Relaxed structures: VO2

Biaxial strain was applied to VO2 in the (001) plane. Positive strain is tensile. The atoms and the rest of the lattice relaxed, so that the only stress is the imposed one.

VO2 (C2/m), spin-polarized, relaxed in PBE:
{"group": "C2/m", "cell": {"a": 11.998, "b": 3.712, "c": 6.437, "beta": 106.99}, "sites": [["O", "4i", 0.0587, 0.5, 0.3679], ["O", "4i", 0.1352, 0, 0.7044], ["O", "4i", 0.1371, 0.5, 0.0064], ["O", "4i", 0.2328, 0, 0.3424], ["V", "4i", 0.1004, 0.5, 0.7034], ["V", "4i", 0.1964, 0.5, 0.2796]]}

VO2 (C2/m), -0.8% biaxial strain in the (001) plane, spin-polarized, relaxed in PBE:
{"group": "C2/m", "cell": {"a": 11.902, "b": 3.684, "c": 6.481, "beta": 106.68}, "sites": [["O", "4i", 0.0597, 0.5, 0.3704], ["O", "4i", 0.1351, 0, 0.7056], ["O", "4i", 0.1355, 0.5, 0.0053], ["O", "4i", 0.2311, 0, 0.3395], ["V", "4i", 0.1005, 0.5, 0.7029], ["V", "4i", 0.1947, 0.5, 0.2747]]}

VO2 (C2/m), +0.8% biaxial strain in the (001) plane, spin-polarized, relaxed in PBE:
{"group": "C2/m", "cell": {"a": 12.094, "b": 3.743, "c": 6.389, "beta": 107.19}, "sites": [["O", "4i", 0.0579, 0.5, 0.3644], ["O", "4i", 0.1351, 0, 0.7027], ["O", "4i", 0.1388, 0.5, 0.0069], ["O", "4i", 0.2345, 0, 0.3444], ["V", "4i", 0.0995, 0.5, 0.7038], ["V", "4i", 0.1986, 0.5, 0.2837]]}

VO2 (C2/m), +1.6% biaxial strain in the (001) plane, spin-polarized, relaxed in PBE:
{"group": "C2/m", "cell": {"a": 12.19, "b": 3.773, "c": 6.35, "beta": 107.38}, "sites": [["O", "4i", 0.057, 0.5, 0.3612], ["O", "4i", 0.1352, 0, 0.7013], ["O", "4i", 0.1402, 0.5, 0.0071], ["O", "4i", 0.2363, 0, 0.3461], ["V", "4i", 0.0984, 0.5, 0.704], ["V", "4i", 0.2009, 0.5, 0.2873]]}

VO2 (C2/m), +1.6% biaxial strain in the (001) plane, other dimensions held, spin-polarized, relaxed in PBE:
{"group": "C2/m", "cell": {"a": 12.19, "b": 3.773, "c": 6.441, "beta": 107.22}, "sites": [["O", "4i", 0.0576, 0.5, 0.3654], ["O", "4i", 0.1362, 0, 0.7033], ["O", "4i", 0.1392, 0.5, 0.0076], ["O", "4i", 0.2348, 0, 0.3439], ["V", "4i", 0.0995, 0.5, 0.7026], ["V", "4i", 0.1986, 0.5, 0.2821]]}
